Crystal record: YBiO2Cl2 (P21/m)

This crystal was derived from LaOCl (P4/nmm) by replacing La by Y, then making a 2 + 2 superlattice of Y and Bi (100) planes.

Structure relaxed by LDA in the program VASP.

Computing times, on virtual CPUs of a shared server
Method | k-points | One run
LDA (VASP) | 6×4×3 | 4.2 min on 1 CPU
One run is the wall time to compute the 12-atom cell from scratch, at fixed geometry with those k-points, plus any analysis of its bands, orbitals and charges, which differs between methods.

Spin-orbit coupling is left out of the properties listed below, though the crystal holds Bi. In LDA, the conduction edge lies off the points of symmetry and was only roughly located, which at times puts the electron mass 10% or more off.

data_YBiO2Cl2
_symmetry_space_group_name_H-M 'P21/m'
_symmetry_Int_Tables_number 11
_cell_length_a 7.056
_cell_length_b 3.781
_cell_length_c 7.661
_cell_angle_alpha 90
_cell_angle_beta 90.36
_cell_angle_gamma 90
loop_
_atom_site_label
_atom_site_fract_x
_atom_site_fract_y
_atom_site_fract_z
O1 0.0012 0.25 0.1241
O2 0.0029 0.25 0.6262
Cl1 0.3553 0.75 0.1513
Cl2 0.6441 0.25 0.3955
Bi1 0.1714 0.25 0.8725
Y1 0.169 0.25 0.3791

Bi has 4 O at 2.22 to 2.28 Å.

Method | Band gap (eV) | Formation energy (eV/atom) | Volume per atom (Å³) | Harmonic-mean electron mass (m_e)
LDA | 3.83 | −2.530 | 17.03 | 0.771

In LDA the gap is nearly direct in this ordered cell; the valence edge is mainly O p and Cl p; the conduction edge is mainly Bi p and Y d. The machine-learned potential SevenNet-0 has no result, as it relaxes the crystal to another structure.